Relaxed structures: AlN

Films of AlN with (110) faces were cut to different thicknesses. Each has the bulk's composition, and bare surfaces. The in-plane lattice was held at the bulk's, and all atoms relaxed.

The (110) surface of AlN (F-43m), 6.2 Å film, relaxed in RPBE (SIESTA):
8
Lattice="4.4155 0 0 0 3.1222 0 0 0 17.6423" pbc="T T F"
N 1.17 0 6.466
Al 2.053 1.561 6.696
Al 0.035 0 7.972
N 3.366 1.561 8.039
N 1.158 0 9.603
Al 2.243 1.561 9.671
Al 4.261 0 10.946
N 3.378 1.561 11.176

The (110) surface of AlN (F-43m), 7.7 Å film, relaxed in RPBE (SIESTA):
10
Lattice="4.4155 0 0 0 3.1222 0 0 0 19.1898" pbc="T T F"
N 1.158 0 6.459
Al 2.044 1.561 6.675
Al 0.035 0 7.987
N 3.361 1.561 8.023
N 1.126 0 9.595
Al 2.237 1.561 9.595
Al 0.035 0 11.202
N 3.361 1.561 11.167
Al 2.044 1.561 12.515
N 1.158 0 12.731

The (110) surface of AlN (F-43m), 9.3 Å film, relaxed in RPBE (SIESTA):
12
Lattice="4.4155 0 0 0 3.1222 0 0 0 20.7372" pbc="T T F"
N 1.154 0 6.454
Al 2.039 1.561 6.671
Al 0.027 0 7.975
N 3.354 1.561 8.019
N 1.127 0 9.581
Al 2.233 1.561 9.606
Al 0.026 0 11.132
N 3.335 1.561 11.156
N 1.146 0 12.718
Al 2.234 1.561 12.762
Al 4.247 0 14.066
N 3.362 1.561 14.284

The (110) surface of AlN (F-43m), 10.8 Å film, relaxed in r2SCAN (VASP):
14
Lattice="4.3671 0 0 0 3.088 0 0 0 22.2846" pbc="T T F"
N 1.153 0 6.529
Al 2.02 1.544 6.704
Al 0.017 0 8.006
N 3.308 1.544 8.045
N 1.106 0 9.594
Al 2.2 1.544 9.609
Al 0.023 0 11.142
N 3.297 1.544 11.142
N 1.106 0 12.69
Al 2.2 1.544 12.676
N 3.308 1.544 14.24
Al 0.017 0 14.279
Al 2.02 1.544 15.581
N 1.153 0 15.756

The (110) surface of AlN (F-43m), 10.8 Å film, relaxed in RPBE (SIESTA):
14
Lattice="4.4155 0 0 0 3.1222 0 0 0 22.2846" pbc="T T F"
N 1.151 0 6.447
Al 2.035 1.561 6.664
Al 0.024 0 7.97
N 3.351 1.561 8.012
N 1.121 0 9.578
Al 2.228 1.561 9.593
Al 0.025 0 11.142
N 3.337 1.561 11.142
N 1.121 0 12.707
Al 2.228 1.561 12.691
Al 0.024 0 14.314
N 3.351 1.561 14.273
Al 2.035 1.561 15.621
N 1.151 0 15.837
